Crystal record: Pd2Pt2BGe (P2/m)

This crystal was derived from Pd4BC (P2/m; itself made from Pd2B by substitution) by replacing C by Ge, then making a 1 + 1 superlattice of Pd and Pt (010) planes (on the ordered crystal's own axes).

VASP relaxed the cell in PBEsol, with PBE PAW potentials (B, Ge_d, Pd, Pt), a 520 eV cutoff, Gaussian smearing of 0.1 eV. A copy was also relaxed with the machine-learned potential MACE-MPA-0.

Computing times, on virtual CPUs of a shared server
Method | k-points | One run
PBEsol (VASP) | 13×9×6 | 2.3 min on 2 CPUs
r2SCAN (VASP) | 13×9×6 | 2.7 min on 4 CPUs
MACE-MPA-0 | n/a | under 1 s on 1 CPU
One run is the wall time to compute the 6-atom cell from scratch, at fixed geometry with those k-points, plus any analysis of its bands, orbitals and charges, which differs between methods.

The density of states is a broadened average over interpolated bands, and can be 20% or more from the value at the Fermi level itself.

The crystal is monoclinic (P2/m). Its primitive cell in extended XYZ format, in Å:
6
Lattice="0 0 -3.219 0.4494 -4.1797 0 -6.4388 -0.0256 0" pbc="T T T"
B 0 0 0
Ge -2.995 -2.103 -1.61
Pt -0.746 -1.135 -1.61
Pt -5.244 -3.07 -1.61
Pd -4.393 -0.83 0
Pd -1.597 -3.375 0

Property | Method and value
Formation energy (eV/atom) | PBEsol gives −0.289, MACE-MPA-0 gives −0.296
Volume per atom (Å³) | PBEsol gives 14.44, MACE-MPA-0 gives 15.05
Bulk modulus (GPa) | MACE-MPA-0 gives 150
Density of states within 0.4 eV of E_F (states/eV per atom) | PBEsol gives 0.28

It has no band gap in PBEsol.

At 0 K, MACE-MPA-0 finds no imaginary vibration in a supercell of 24 atoms.